Relaxed structures: ZrTa2C3

In ZrTa2C3, every Zr atom was replaced by Ti or Nb. Each began in the structure of ZrTa2C3, and the atoms and the lattice relaxed within its symmetry.

ZrTa2C3 (I4/mmm), relaxed in RPBE (GPAW):
{"group": "I4/mmm", "cell": {"a": 3.231, "c": 13.674}, "sites": [["C", "2a", 0, 0, 0], ["C", "4e", 0, 0, 0.3303], ["Ta", "4e", 0, 0, 0.1665], ["Zr", "2b", 0, 0, 0.5]]}

TiTa2C3 (I4/mmm), relaxed in RPBE (GPAW):
{"group": "I4/mmm", "cell": {"a": 3.155, "c": 13.364}, "sites": [["C", "2a", 0, 0, 0], ["C", "4e", 0, 0, 0.3347], ["Ta", "4e", 0, 0, 0.1629], ["Ti", "2b", 0, 0, 0.5]]}

NbTa2C3 (I4/mmm), relaxed in RPBE (GPAW):
{"group": "I4/mmm", "cell": {"a": 3.18, "c": 13.511}, "sites": [["C", "2a", 0, 0, 0], ["C", "4e", 0, 0, 0.3318], ["Nb", "2b", 0, 0, 0.5], ["Ta", "4e", 0, 0, 0.1639]]}

NbTa2C3 (I4/mmm), held on the lattice of ZrTa2C3, relaxed in PBEsol (our DFT code):
{"group": "I4/mmm", "cell": {"a": 3.191, "c": 13.501}, "sites": [["C", "2a", 0, 0, 0], ["C", "4e", 0, 0, 0.3317], ["Nb", "2b", 0, 0, 0.5], ["Ta", "4e", 0, 0, 0.1638]]}

NbTa2C3 (I4/mmm), held on the lattice of ZrTa2C3, relaxed in RPBE (GPAW):
{"group": "I4/mmm", "cell": {"a": 3.231, "c": 13.674}, "sites": [["C", "2a", 0, 0, 0], ["C", "4e", 0, 0, 0.3318], ["Nb", "2b", 0, 0, 0.5], ["Ta", "4e", 0, 0, 0.1635]]}

NbTa2C3 (I4/mmm), held on the lattice of ZrTa2C3, relaxed in r2SCAN (our DFT code):
{"group": "I4/mmm", "cell": {"a": 3.212, "c": 13.583}, "sites": [["C", "2a", 0, 0, 0], ["C", "4e", 0, 0, 0.3314], ["Nb", "2b", 0, 0, 0.5], ["Ta", "4e", 0, 0, 0.1633]]}
